Relaxed structures: Ca3Rh

Films of Ca3Rh were cut with (010) or (100) faces. Each has the bulk's composition, and bare surfaces. The in-plane lattice was held at the bulk's, and all atoms relaxed.

Ca3Rh (Pnma), relaxed in PBEsol (VASP):
{"group": "Pnma", "cell": {"a": 7.636, "b": 9.34, "c": 6.343}, "sites": [["Ca", "4c", 0.0421, 0.25, 0.1372], ["Ca", "8d", 0.1681, 0.067, 0.6577], ["Rh", "4c", 0.1241, 0.75, 0.4542]]}

The (010) surface of Ca3Rh (Pnma), 9.3 Å film, relaxed in r2SCAN (VASP):
16
Lattice="6.4726 0 0 0 7.7002 0 0 0 21.088" pbc="T T F"
Ca 1.195 2.614 6.53
Ca 2.042 6.464 6.53
Ca 4.296 3.507 7.969
Ca 5.412 7.358 7.969
Rh 2.846 0.975 8.303
Rh 0.391 4.826 8.303
Ca 1.072 2.573 9.96
Ca 2.164 6.423 9.96
Ca 4.308 1.277 11.129
Ca 5.401 5.127 11.129
Rh 6.082 2.875 12.785
Rh 3.627 6.725 12.785
Ca 1.06 0.343 13.119
Ca 2.176 4.193 13.119
Ca 4.431 1.237 14.558
Ca 5.278 5.087 14.558

The (010) surface of Ca3Rh (Pnma), 9.3 Å film, relaxed in PBEsol (VASP):
16
Lattice="6.3428 0 0 0 7.6362 0 0 0 21.088" pbc="T T F"
Ca 1.141 2.581 6.567
Ca 2.031 6.399 6.567
Ca 4.171 3.491 8.029
Ca 5.343 7.309 8.029
Rh 2.759 0.953 8.318
Rh 0.412 4.771 8.318
Ca 1.029 2.541 9.972
Ca 2.142 6.359 9.972
Ca 4.201 1.277 11.116
Ca 5.313 5.095 11.116
Rh 5.931 2.865 12.77
Rh 3.584 6.684 12.77
Ca 1 0.327 13.06
Ca 2.172 4.145 13.06
Ca 4.312 1.237 14.521
Ca 5.202 5.055 14.521

The (100) surface of Ca3Rh (Pnma), 7.6 Å film, relaxed in r2SCAN (VASP):
16
Lattice="9.5195 0 0 0 6.4726 0 0 0 19.3854" pbc="T T F"
Ca 0 3.641 6.743
Ca 4.76 3.641 6.743
Ca 7.14 0.108 7.407
Ca 2.38 0.701 7.407
Rh 2.38 3.074 8.788
Rh 7.14 4.207 8.788
Ca 5.245 2.023 9.693
Ca 9.034 2.023 9.693
Ca 0.485 5.259 9.693
Ca 4.274 5.259 9.693
Rh 2.38 0.971 10.598
Rh 7.14 6.311 10.598
Ca 2.38 3.344 11.978
Ca 7.14 3.938 11.978
Ca 0 0.405 12.642
Ca 4.76 0.405 12.642

The (100) surface of Ca3Rh (Pnma), 7.6 Å film, relaxed in PBEsol (VASP):
16
Lattice="9.3397 0 0 0 6.3428 0 0 0 19.3854" pbc="T T F"
Ca 0 3.568 6.772
Ca 4.67 3.568 6.772
Ca 7.005 0.129 7.458
Ca 2.335 0.664 7.458
Rh 2.335 3.052 8.77
Rh 7.005 4.084 8.77
Ca 5.116 1.982 9.693
Ca 8.893 1.982 9.693
Ca 0.447 5.154 9.693
Ca 4.223 5.154 9.693
Rh 2.335 0.912 10.616
Rh 7.005 6.223 10.616
Ca 2.335 3.3 11.927
Ca 7.005 3.835 11.927
Ca 0 0.396 12.613
Ca 4.67 0.396 12.613
